Relaxed structures: LiMnPO5

One point defect at a time was put into LiMnPO5: Mn-on-Li antisite; O vacancy (site 4 of 5); Mn vacancy (site 2 of 2). The perfect cell has 32 atoms. Its lattice was held, and the atoms relaxed.

LiMnPO5 (P-1), spin-polarized, relaxed in HSE06:
{"group": "P-1", "cell": {"a": 5.087, "b": 5.188, "c": 6.806, "alpha": 106.75, "beta": 106.94, "gamma": 99.24}, "sites": [["Li", "2i", 0.2722, 0.65, 0.2485], ["Mn", "1a", 0, 0, 0], ["Mn", "1b", 0, 0, 0.5], ["O", "2i", 0.0938, 0.9434, 0.2577], ["O", "2i", 0.1133, 0.6717, 0.8792], ["O", "2i", 0.2557, 0.7856, 0.5807], ["O", "2i", 0.307, 0.3386, 0.6455], ["O", "2i", 0.3705, 0.2327, 0.0832], ["P", "2i", 0.3232, 0.6478, 0.7545]]}

A neutral Mn-on-Li antisite in LiMnPO5 (P-1), 32-atom cell, spin-polarized, relaxed in HSE06:
32
Lattice="-4.2668 -5.1096 -0.017 3.0728 -2.317 6.1002 -2.8345 2.8179 6.075" pbc="T T T"
O 0.053 -0.884 1.567
O -2.03 -2.653 2.165
Mn -0.962 -1.124 3.06
O -4.779 -2.405 3.516
O 0.398 -2.541 3.551
O -4.157 -4.76 3.963
Li -2.354 -5.104 4.438
Li -3.158 0.092 4.408
O -2.047 -1.404 4.509
P 0.432 -3.594 4.623
P -4.643 -3.49 4.614
O -1.751 1.399 5.305
O -0.94 -3.708 5.371
O 1.521 -3.381 5.679
O -3.617 -3.143 5.685
Mn -2.04 -2.22 6.053
Mn -2.84 2.741 6.075
O -5.571 -1.332 6.53
O -0.487 -1.256 6.516
O -2.292 -6.045 6.81
O -3.092 -0.873 6.847
Mn -0.799 -4.646 7.484
P -4.437 -1.125 7.55
P 0.601 -1.05 7.561
O -2.002 -3.107 7.687
Li -1.681 0.432 7.724
O -4.005 -4.798 8.165
O -4.347 -2.222 8.611
O 0.65 -2.13 8.614
Mn -3.045 -3.467 9.147
O -2.051 -2.149 10.108
O -4.072 -3.782 10.574

A neutral Mn-on-Li antisite in LiMnPO5 (P-1), 32-atom cell, spin-polarized, relaxed in PBEsol:
32
Lattice="-4.2362 -5.0774 -0.0184 3.0892 -2.3328 6.0981 -2.8496 2.8314 6.0707" pbc="T T T"
O 0.027 -0.85 1.59
O -2.001 -2.589 2.17
Mn -0.961 -1.117 3.058
O -4.726 -2.376 3.515
O 0.391 -2.447 3.574
O -4.163 -4.77 3.953
Li -2.326 -5.1 4.433
Li -3.166 0.092 4.407
O -2.014 -1.42 4.489
P 0.438 -3.557 4.624
P -4.644 -3.475 4.614
O -0.954 -3.741 5.343
O -1.792 1.377 5.307
O 1.497 -3.342 5.726
O -3.616 -3.153 5.711
Mn -2.022 -2.234 6.046
Mn -2.864 2.776 6.064
O -0.428 -1.316 6.465
O -5.557 -1.237 6.506
O -2.219 -5.978 6.819
O -3.046 -0.834 6.859
Mn -0.758 -4.63 7.49
P -4.414 -1.076 7.543
P 0.624 -1.081 7.553
O -1.959 -3.137 7.673
Li -1.675 0.478 7.707
O 0.225 0.251 8.211
O -4.364 -2.19 8.598
O 0.703 -2.194 8.606
Mn -3.015 -3.446 9.131
O -2.001 -2.059 10.041
O -4.018 -3.766 10.574

A neutral Mn-on-Li antisite in LiMnPO5 (P-1), 32-atom cell, spin-polarized, relaxed in r2SCAN:
32
Lattice="-4.2415 -5.0851 -0.0151 3.0772 -2.3272 6.0989 -2.8512 2.83 6.08" pbc="T T T"
O 0.065 -0.868 1.586
O -2.012 -2.638 2.178
Mn -0.957 -1.115 3.064
O -4.755 -2.378 3.526
O 0.415 -2.513 3.574
O -4.14 -4.737 3.967
Li -2.331 -5.09 4.444
Li -3.165 0.106 4.394
O -2.058 -1.402 4.494
P 0.436 -3.585 4.633
P -4.64 -3.469 4.624
O -1.782 1.385 5.3
O -0.953 -3.725 5.355
O 1.494 -3.378 5.728
O -3.632 -3.129 5.722
Mn -2.035 -2.212 6.051
Mn -2.86 2.758 6.078
O -5.554 -1.275 6.513
O -0.453 -1.266 6.467
O -2.247 -5.999 6.82
O -3.07 -0.838 6.868
Mn -0.764 -4.619 7.491
P 0.605 -1.057 7.547
P -4.428 -1.095 7.553
O -1.974 -3.102 7.69
Li -1.687 0.451 7.745
O -4.003 -4.794 8.169
O -4.355 -2.205 8.605
O 0.648 -2.153 8.592
Mn -3.034 -3.451 9.147
O -2.037 -2.114 10.102
O -4.071 -3.771 10.574

A neutral O vacancy (site 4 of 5) in LiMnPO5 (P-1), 32-atom cell, spin-polarized, relaxed in HSE06:
31
Lattice="-4.2668 -5.1096 -0.017 3.0728 -2.317 6.1002 -2.8345 2.8179 6.075" pbc="T T T"
O -0.032 -0.749 1.643
O -2.184 -2.747 1.82
Mn -1.135 -1.223 3
O 0.27 -2.416 3.565
O -4.833 -2.343 3.622
P 0.374 -3.613 4.508
Li -3.039 0.24 4.525
O -2.061 -1.405 4.565
Li -2.329 -5.033 5.064
P -4.769 -2.835 5.058
O -0.942 -3.753 5.302
O -3.433 -3.423 5.431
O -1.656 1.381 5.433
O -5.008 -1.557 6.029
Mn -1.893 -2.336 6.085
Mn 2.891 -2.322 6.111
O -0.319 -1.458 6.492
O -2.281 -5.907 6.916
O -2.852 -0.886 6.967
P -4.287 -1.135 7.406
O -2.051 -3.278 7.613
P 0.629 -1.058 7.618
Li -1.717 0.609 7.773
Li -0.954 -4.731 7.898
O 0.117 0.244 8.228
O -4.437 -2.286 8.387
O 0.726 -2.102 8.724
Mn -3.147 -3.453 9.068
O -2.179 -2.063 9.779
O -4.121 -3.677 10.567
O -1.283 -0.764 11.519

A neutral O vacancy (site 4 of 5) in LiMnPO5 (P-1), 32-atom cell, spin-polarized, relaxed in PBEsol:
31
Lattice="-4.2362 -5.0774 -0.0184 3.0892 -2.3328 6.0981 -2.8496 2.8314 6.0707" pbc="T T T"
O -0.047 -0.714 1.648
O -2.143 -2.731 1.853
Mn -1.124 -1.214 3.004
O 0.312 -2.356 3.586
O -4.802 -2.314 3.606
P 0.393 -3.591 4.508
Li -3.075 0.247 4.514
O -2.037 -1.399 4.554
Li -2.349 -5.046 5.014
P -4.763 -2.803 5.057
O -0.946 -3.768 5.277
O -3.433 -3.43 5.443
O -1.704 1.393 5.452
O -4.979 -1.492 6.009
Mn -1.88 -2.335 6.073
Mn 2.9 -2.318 6.115
O -0.286 -1.459 6.441
O -2.222 -5.868 6.913
O -2.809 -0.85 6.978
P -4.255 -1.111 7.415
O -2.052 -3.254 7.606
P 0.641 -1.08 7.608
Li -1.701 0.655 7.756
Li -0.9 -4.703 7.891
O 0.108 0.211 8.247
O -4.437 -2.289 8.381
O 0.718 -2.156 8.705
Mn -3.11 -3.441 9.059
O -2.141 -2.013 9.744
O -4.058 -3.677 10.58
O -1.291 -0.748 11.557

A neutral O vacancy (site 4 of 5) in LiMnPO5 (P-1), 32-atom cell, spin-polarized, relaxed in r2SCAN:
31
Lattice="-4.2415 -5.0851 -0.0151 3.0772 -2.3272 6.0989 -2.8512 2.83 6.08" pbc="T T T"
O -0.01 -0.714 1.664
O -2.16 -2.732 1.825
Mn -1.129 -1.209 3.004
O 0.291 -2.394 3.579
O -4.814 -2.335 3.627
P 0.388 -3.6 4.521
Li -3.082 0.246 4.51
O -2.079 -1.403 4.55
Li -2.347 -5.037 5.028
P -4.767 -2.831 5.066
O -0.945 -3.762 5.288
O -1.692 1.372 5.44
O 1.544 -3.566 5.49
O -3.439 -3.435 5.456
O -4.999 -1.534 6.031
Mn -1.887 -2.329 6.079
Mn 2.904 -2.313 6.12
O -0.301 -1.439 6.45
O -2.247 -5.866 6.921
O -2.838 -0.856 6.974
P -4.275 -1.11 7.415
O -2.026 -3.252 7.624
P 0.629 -1.058 7.605
Li -1.72 0.632 7.772
Li -0.925 -4.716 7.908
O 0.102 0.234 8.232
O -4.427 -2.262 8.401
O 0.709 -2.123 8.699
Mn -3.123 -3.435 9.074
O -2.145 -2.034 9.793
O -4.105 -3.663 10.577

A neutral Mn vacancy (site 2 of 2) in LiMnPO5 (P-1), 32-atom cell, spin-polarized, relaxed in HSE06 (doubtful):
{"group": "P-1", "cell": {"a": 6.657, "b": 7.213, "c": 7.272, "alpha": 65.42, "beta": 87.15, "gamma": 88.36}, "sites": [["Li", "2i", 0.0371, 0.6991, 0.0696], ["Li", "2i", 0.2629, 0.7217, 0.3584], ["Mn", "1d", 0.5, 0, 0], ["Mn", "2i", 0.2424, 0.2618, 0.2503], ["O", "2i", 0.014, 0.8251, 0.256], ["O", "2i", 0.0232, 0.8283, 0.7456], ["O", "2i", 0.1639, 0.4773, 0.2794], ["O", "2i", 0.2117, 0.4032, 0.971], ["O", "2i", 0.2592, 0.5308, 0.6045], ["O", "2i", 0.2661, 0.1031, 0.5249], ["O", "2i", 0.2753, 0.9477, 0.897], ["O", "2i", 0.3449, 0.0291, 0.2093], ["O", "2i", 0.4917, 0.7205, 0.1729], ["O", "2i", 0.4963, 0.6448, 0.7907], ["P", "2i", 0.1316, 0.0267, 0.7167], ["P", "2i", 0.3703, 0.4687, 0.7907]]}

A neutral Mn vacancy (site 2 of 2) in LiMnPO5 (P-1), 32-atom cell, spin-polarized, relaxed in PBEsol:
{"group": "P-1", "cell": {"a": 6.613, "b": 7.223, "c": 7.279, "alpha": 65.73, "beta": 87.12, "gamma": 88.38}, "sites": [["Li", "2i", 0.0559, 0.7144, 0.0776], ["Li", "2i", 0.2875, 0.7653, 0.3778], ["Mn", "1d", 0.5, 0, 0], ["Mn", "2i", 0.2538, 0.2522, 0.2554], ["O", "2i", 0.0185, 0.8449, 0.7195], ["O", "2i", 0.0194, 0.799, 0.2955], ["O", "2i", 0.1691, 0.4563, 0.2617], ["O", "2i", 0.2033, 0.3908, 0.9594], ["O", "2i", 0.2514, 0.9599, 0.9019], ["O", "2i", 0.2799, 0.5215, 0.5877], ["O", "2i", 0.2886, 0.103, 0.5264], ["O", "2i", 0.356, 0.0594, 0.19], ["O", "2i", 0.4776, 0.725, 0.1751], ["O", "2i", 0.4837, 0.6424, 0.7972], ["P", "2i", 0.128, 0.0385, 0.7067], ["P", "2i", 0.3713, 0.4581, 0.7878]]}

A neutral Mn vacancy (site 2 of 2) in LiMnPO5 (P-1), 32-atom cell, spin-polarized, relaxed in r2SCAN (doubtful):
{"group": "P-1", "cell": {"a": 6.622, "b": 7.217, "c": 7.287, "alpha": 65.6, "beta": 87.16, "gamma": 88.43}, "sites": [["Li", "2i", 0.0531, 0.7163, 0.0773], ["Li", "2i", 0.2852, 0.7617, 0.3772], ["Mn", "1d", 0.5, 0, 0], ["Mn", "2i", 0.2539, 0.25, 0.256], ["O", "2i", 0.0183, 0.7997, 0.2957], ["O", "2i", 0.0193, 0.8448, 0.7223], ["O", "2i", 0.1661, 0.4569, 0.2621], ["O", "2i", 0.2061, 0.3909, 0.9597], ["O", "2i", 0.2509, 0.962, 0.9018], ["O", "2i", 0.2788, 0.5193, 0.5895], ["O", "2i", 0.2867, 0.1029, 0.5277], ["O", "2i", 0.3553, 0.055, 0.1958], ["O", "2i", 0.4772, 0.7231, 0.1744], ["O", "2i", 0.4841, 0.6424, 0.7949], ["P", "2i", 0.1283, 0.0385, 0.7077], ["P", "2i", 0.3721, 0.459, 0.7871]]}
